Orthorhombic Mg3Zn4S3Se4 from first principles

The starting structure is that of ZnSe (F-43m), with 3/7 of the Se replaced by S and 3/7 of the Zn replaced by Mg in one ordered arrangement.

Method
We optimised the atoms and lattice with plane-wave PBEsol in VASP, keeping the symmetry. For comparison we relaxed it with the machine-learned potential PET-OMAD-S.

Computing times, on virtual CPUs of a shared server
Method | k-points | One run
PBEsol (VASP) | 6×6×6 | 3.4 min on 4 CPUs
r2SCAN (VASP) | 6×6×6 | 28 min on 8 CPUs
PET-OMAD-S | n/a | under 1 s on 1 CPU
One run is the wall time to compute the 14-atom cell from scratch, at fixed geometry with those k-points, plus any analysis of its bands, orbitals and charges, which differs between methods.

The formation energy's elemental references include the S8 molecule.

Properties
Property | Method and value
Formation energy (eV/atom) | PBEsol gives −0.965, PET-OMAD-S gives −0.974
Bulk modulus (GPa) | PET-OMAD-S gives 59

Local-orbital PBE+D4 in the program CP2K has no result, as it failed a test of convergence.

Stability
At 0 K, local-orbital PBEsol in the program SIESTA finds no imaginary vibration at the zone centre.

Structure
The crystal is orthorhombic, Imm2 (No. 44), with a = 3.987 Å, b = 3.987 Å, c = 39.572 Å. Its sites are Mg 2a (0, 0, 0.4332), 2a (0, 0, 0.2823), 2a (0, 0, 0.7107); S 2b (0, 1/2, 0.4690), 2b (1/2, 0, 0.2464), 2b (0, 1/2, 0.1750); Zn 2a (0, 0, 0.0008), 2a (0, 0, 0.8578), 2a (0, 0, 0.1432), 2a (0, 0, 0.5720); Se 2b (1/2, 0, 0.3934), 2b (0, 1/2, 0.3222), 2b (1/2, 0, 0.1075), 2b (0, 1/2, 0.0365).